Relaxed structures: TiS3

In a sheet of TiS3, every Ti atom was replaced by Zr or Hf. Each began in the structure of TiS3, and the atoms and the in-plane lattice relaxed within its symmetry.

A sheet of TiS3, relaxed in PBEsol (VASP):
8
Lattice="3.3667 0 0 0 4.9026 0 0 0 18.7072" pbc="T T F"
S 0.842 0.741 6.537
S 0.842 2.784 6.537
Ti 2.525 1.762 8.022
S 2.525 4.214 8.912
S 0.842 1.762 9.795
Ti 0.842 4.214 10.685
S 2.525 0.332 12.17
S 2.525 3.192 12.17

A sheet of ZrS3, relaxed in PBEsol (VASP):
8
Lattice="3.6025 0 0 0 5.0831 0 0 0 18.8792" pbc="T T F"
S 0.901 0.79 6.509
S 0.901 2.864 6.509
Zr 2.702 1.827 8.065
S 2.702 4.369 8.948
S 0.901 1.827 9.931
Zr 0.901 4.369 10.814
S 2.702 0.323 12.37
S 2.702 3.332 12.37

A sheet of HfS3, held on the lattice of TiS3, relaxed in PBEsol (VASP):
8
Lattice="3.3668 0 0 0 4.9027 0 0 0 18.7072" pbc="T T F"
S 0.842 0.716 6.348
S 0.842 2.808 6.348
Hf 2.525 1.762 7.943
S 2.525 4.214 8.854
S 0.842 1.762 9.853
Hf 0.842 4.214 10.764
S 2.525 0.357 12.359
S 2.525 3.168 12.359
